Relaxed structures: As2Se3

One point defect at a time was put into a sheet of As2Se3: As vacancy; Se vacancy (site 1 of 2). The perfect cell has 30 atoms. Its lattice was held, and the atoms relaxed.

A neutral As vacancy in a sheet of As2Se3, 30-atom cell, spin-polarized, relaxed in PBEsol (GPAW):
29
Lattice="0.0526 -12.0126 0 12.378 0.0542 0 0 0 16.2501" pbc="T T F"
Se 6.472 -6.978 6.493
Se 10.493 -1.876 6.595
Se 6.207 -1.842 6.59
Se 10.61 -7.071 6.728
Se 2.165 -1.925 6.671
As 7.923 -8.783 7.259
As 7.818 -0.124 7.3
Se 2.696 -7.419 7.398
As 12.03 -0.118 7.434
Se 8.452 -4.488 7.632
As 3.528 -0.077 7.64
As 12.084 -8.826 7.67
Se 0.239 -4.616 7.713
Se 4.335 -4.523 7.692
Se 6.382 -10.436 8.229
Se 10.544 -10.519 8.529
As 5.843 -6.187 8.661
As 5.827 -2.824 8.725
As 9.9 -2.786 8.705
As 9.892 -6.119 8.798
As 1.715 -2.923 8.773
Se 1.974 -10.852 8.906
Se 4.191 -7.993 9.098
As 1.571 -6.142 9.088
Se 8.38 -7.944 9.453
Se 8.341 -1.033 9.451
Se 0.104 -1.177 9.567
Se 4.24 -1.178 9.636
Se 12.383 -7.82 9.815

A neutral Se vacancy (site 1 of 2) in a sheet of As2Se3, 30-atom cell, relaxed in PBEsol (GPAW):
29
Lattice="0.0526 -12.0126 0 12.378 0.0542 0 0 0 16.2501" pbc="T T F"
Se 2.444 -7.143 6.497
Se 10.287 -7.135 6.512
Se 2.186 -1.982 6.643
Se 6.351 -7.157 6.747
Se 10.423 -1.687 6.703
Se 6.34 -1.861 6.776
As 12.101 -8.579 7.224
As 3.857 -8.905 7.473
Se 0.149 -4.673 7.477
As 3.697 -0.229 7.522
As 12.101 -0.021 7.523
As 7.858 -8.913 7.602
As 7.842 -0.111 7.641
Se 4.345 -4.536 7.729
Se 8.436 -4.407 7.701
As 1.1 -6.745 8.419
Se 2.289 -10.52 8.532
Se 10.879 -10.223 8.635
As 9.911 -6.107 8.639
As 1.648 -3.048 8.708
Se 6.386 -10.522 8.761
As 9.978 -2.773 8.778
As 5.782 -6.191 8.859
As 5.769 -2.882 8.86
Se 4.221 -7.917 9.615
Se 8.445 -7.82 9.633
Se 0.173 -1.229 9.574
Se 4.132 -1.21 9.646
Se 8.419 -1.117 9.716
